Orthorhombic CdZn7O8 from first principles

CdZn7O8 was modelled from MgZn7O8 (Amm2; itself made from ZnO by substitution) by replacing Mg by Cd.

We optimised the atoms and lattice with plane-wave PBEsol, keeping the symmetry. We then ran the hybrid HSE06 on the result. For comparison we relaxed it with the machine-learned potential MACE-MPA-0.

Computing times, on virtual CPUs of a shared Intel Xeon (Granite Rapids) server
Method | k-points | One run
PBEsol | 11×5×5 | 2.8 min on 2 CPUs
r2SCAN | 11×5×5 | 90 s on 2 CPUs
HSE06 | 6×3×3 | 2 min on 6 CPUs
MACE-MPA-0 | n/a | under 1 s on 1 CPU
One run is the wall time to compute the 16-atom cell from scratch, at fixed geometry with those k-points, plus any analysis of its bands, orbitals and charges, which differs between methods.

The crystal is orthorhombic (Amm2). Its primitive cell in extended XYZ format, in Å:
16
Lattice="-3.2488 0 0 0 6.5231 -4.6136 0 -6.5231 -4.6136" pbc="T T T"
O -1.624 -4.877 -4.692
O 0 0 -2.304
O -1.624 -1.758 -4.461
O 0 -3.175 -6.893
O -1.624 1.758 -4.461
O 0 0 -7.159
O -1.624 4.877 -4.692
O 0 3.175 -6.893
Cd -1.624 0 -5.735
Zn 0 -4.861 -3.563
Zn -1.624 0 -1.162
Zn 0 -1.682 -3.351
Zn -1.624 -3.23 -5.77
Zn 0 1.682 -3.351
Zn 0 4.861 -3.563
Zn -1.624 3.23 -5.77

At 0 K, MACE-MPA-0 finds no imaginary vibration in a supercell of 64 atoms.

Property | Method and value
Band gap (eV) | PBEsol gives 0.39, HSE06 gives 2.11
Formation energy (eV/atom) | PBEsol gives −1.394, MACE-MPA-0 gives −1.504
Volume per atom (Å³) | PBEsol gives 12.22, MACE-MPA-0 gives 12.91
Bulk modulus (GPa) | MACE-MPA-0 gives 120
Harmonic-mean electron mass (m_e) | PBEsol gives 0.084

In PBEsol the gap is direct; the valence edge is mainly O p and Zn d; the conduction edge is mainly Zn s and O s.